Crystal record: Co4Rh3Al7 (P3m1)

Co4Rh3Al7 was modelled from Co4Cu3Al7 (P3m1; itself made from Al by substitution) by replacing Cu by Rh.

Method
The geometry is from PBE (420 eV cutoff) under symmetry constraints. Values from the machine-learned potential SevenNet-l3i5 follow a separate relaxation.

Computing times, on virtual CPUs of a shared Intel Xeon (Granite Rapids) server
Method | k-points | One run
PBE | 14×14×1 | 1.8 min on 4 CPUs
SevenNet-l3i5 | n/a | 1.1 s on 1 CPU
One run is the wall time to compute the 14-atom cell from scratch, at fixed geometry with those k-points, plus any analysis of its bands, orbitals and charges, which differs between methods.

The density of states is a broadened average over interpolated bands, and can be 20% or more from the value at the Fermi level itself. Bulk Co4Rh3Al7 was computed with parallel spins. At its relaxed geometry under PBE, one antiparallel start ends about 35 meV per magnetic atom higher, and no other order was tried.

Structure
The crystal is trigonal (P3m1). Its primitive cell in fractional coordinates:
a, b, c = 2.773, 2.773, 28.517 Å; α, β, γ = 90°, 90°, 120°
Al 0 0 0.1091
Al 0.6667 0.3333 0.0265
Al 0 0 0.3943
Al 0 0 0.6846
Al 0.6667 0.3333 0.6018
Al 0 0 0.8142
Al 0.6667 0.3333 0.8969
Co 0.6667 0.3333 0.3269
Co 0 0 0.5367
Co 0.6667 0.3333 0.7495
Co 0 0 0.9618
Rh 0 0 0.2565
Rh 0.6667 0.3333 0.177
Rh 0.6667 0.3333 0.4641

Stability
At 0 K, SevenNet-l3i5 finds it unstable, with imaginary vibration in a supercell of 56 atoms (down to 58i cm⁻¹).

Properties
Property | PBE | SevenNet-l3i5
Formation energy (eV/atom) | −0.199 | −0.198
Spin moment per atom (μB) | 0.31 | n/a
Volume per atom (Å³) | 13.56 | 13.89
Bulk modulus (GPa) | n/a | 147
Density of states within 0.4 eV of E_F (states/eV per atom) | 0.83 | n/a

It has no band gap in PBE, and the states at the Fermi level are mainly Co d and Rh d.